Relaxed structures: K2Sn2O5

In K2Sn2O5, every K atom was replaced by Na or Cs. Each began in the structure of K2Sn2O5, and the atoms and the lattice relaxed within its symmetry.

K2Sn2O5 (C2/m), unstable to distortion according to a learned potential, relaxed in PBEsol (VASP):
{"group": "C2/m", "cell": {"a": 11.895, "b": 3.902, "c": 7.011, "beta": 97.59}, "sites": [["K", "4i", 0.1175, 0.5, 0.3776], ["O", "2a", 0, 0, 0], ["O", "4i", 0.138, 0, 0.6217], ["O", "4i", 0.1797, 0.5, 0.9983], ["Sn", "4i", 0.1457, 0, 0.8951]]}

Na2Sn2O5 (C2/m), unstable to distortion according to a learned potential, relaxed in PBEsol (VASP):
{"group": "C2/m", "cell": {"a": 12.378, "b": 3.728, "c": 6.395, "beta": 94.52}, "sites": [["Na", "4i", 0.1484, 0.5, 0.4054], ["O", "2a", 0, 0, 0], ["O", "4i", 0.1514, 0, 0.6006], ["O", "4i", 0.1804, 0.5, 0.0329], ["Sn", "4i", 0.1447, 0, 0.8979]]}

Cs2Sn2O5 (C2/m), relaxed in PBEsol (VASP):
{"group": "C2/m", "cell": {"a": 11.701, "b": 4.007, "c": 7.705, "beta": 99.22}, "sites": [["Cs", "4i", 0.1072, 0.5, 0.3637], ["O", "2a", 0, 0, 0], ["O", "4i", 0.124, 0, 0.6485], ["O", "4i", 0.1814, 0.5, 0.9774], ["Sn", "4i", 0.1455, 0, 0.9]]}
